Relaxed structures: MnGa

The amount of Mo in strained MnGa was varied, by putting it in place of one Mn atom in cells of 32, 16 and 8 atoms. In each cell the atoms and the lattice normal to the strained plane relaxed.

MnGa (P4/mmm), under +1.5% of biaxial strain in the (001) plane, spin-polarized, relaxed in PBEsol (GPAW):
{"group": "P4/mmm", "cell": {"a": 2.727, "c": 3.51}, "sites": [["Ga", "1a", 0, 0, 0], ["Mn", "1d", 0.5, 0.5, 0.5]]}

Mo substituting for Mn in MnGa (P4/mmm), under +1.5% of biaxial strain in the (001) plane, 6.25% Mo, spin-polarized, relaxed in PBEsol (GPAW):
{"group": "I4/mmm", "cell": {"a": 7.714, "c": 14.206}, "sites": [["Ga", "16n", 0, 0.2484, 0.1264], ["Ga", "16n", 0, 0.254, 0.3736], ["Mn", "2a", 0, 0, 0], ["Mn", "4c", 0, 0.5, 0], ["Mn", "4d", 0, 0.5, 0.25], ["Mn", "4e", 0, 0, 0.2536], ["Mn", "8f", 0.25, 0.25, 0.25], ["Mn", "8h", 0.2454, 0.2454, 0], ["Mo", "2b", 0, 0, 0.5]]}

Mo substituting for Mn in MnGa (P4/mmm), under +1.5% of biaxial strain in the (001) plane, 12.5% Mo, spin-polarized, relaxed in PBEsol (GPAW):
{"group": "I4/mmm", "cell": {"a": 7.714, "c": 7.214}, "sites": [["Ga", "16n", 0, 0.252, 0.2555], ["Mn", "2b", 0, 0, 0.5], ["Mn", "4c", 0, 0.5, 0], ["Mn", "8h", 0.25, 0.25, 0], ["Mo", "2a", 0, 0, 0]]}

Mo substituting for Mn in MnGa (P4/mmm), under +1.5% of biaxial strain in the (001) plane, 25% Mo, spin-polarized, relaxed in PBEsol (GPAW):
{"group": "I4/mmm", "cell": {"a": 5.455, "c": 7.393}, "sites": [["Ga", "8f", 0.25, 0.25, 0.25], ["Mn", "2b", 0, 0, 0.5], ["Mn", "4c", 0, 0.5, 0], ["Mo", "2a", 0, 0, 0]]}
